Relaxed structures: WO3

In WO3, a fraction x of the W atoms was replaced by S. Every composition used one cell of 8 atoms with 2 of these sites, and the atoms and the lattice relaxed.

WO3 (R-3c), relaxed in PBE (VASP):
{"group": "R-3c", "cell": {"a": 5.413, "c": 13.285}, "sites": [["O", "18e", 0, 0.482, 0.75], ["W", "6b", 0, 0, 0]]}
